Relaxed structures: Ca2Ta2Ni11Pd

In Ca2Ta2Ni11Pd, every Ta atom was replaced by V, Nb or Hf. Each began in the structure of Ca2Ta2Ni11Pd, and the atoms and the lattice relaxed within its symmetry.

Ca2V2Ni11Pd (I4/mmm), relaxed in PBEsol (VASP):
{"group": "I4/mmm", "cell": {"a": 5.209, "c": 14.573}, "sites": [["Ca", "4d", 0, 0.5, 0.25], ["Ni", "2b", 0, 0, 0.5], ["Ni", "4e", 0, 0, 0.2496], ["Ni", "16m", 0.2438, 0.2438, 0.387], ["Pd", "2a", 0, 0, 0], ["V", "4c", 0, 0.5, 0]]}

Ca2Nb2Ni11Pd (I4/mmm), relaxed in PBEsol (VASP):
{"group": "I4/mmm", "cell": {"a": 5.3, "c": 14.74}, "sites": [["Ca", "4d", 0, 0.5, 0.25], ["Nb", "4c", 0, 0.5, 0], ["Ni", "2b", 0, 0, 0.5], ["Ni", "4e", 0, 0, 0.2491], ["Ni", "16m", 0.2437, 0.2437, 0.3828], ["Pd", "2a", 0, 0, 0]]}

Ca2Hf2Ni11Pd (I4/mmm), spin-polarized, relaxed in PBEsol (VASP) (doubtful: two programs disagree under PBEsol):
{"group": "I4/mmm", "cell": {"a": 5.341, "c": 14.831}, "sites": [["Ca", "4d", 0, 0.5, 0.25], ["Hf", "4c", 0, 0.5, 0], ["Ni", "2b", 0, 0, 0.5], ["Ni", "4e", 0, 0, 0.2473], ["Ni", "16m", 0.2429, 0.2429, 0.3793], ["Pd", "2a", 0, 0, 0]]}
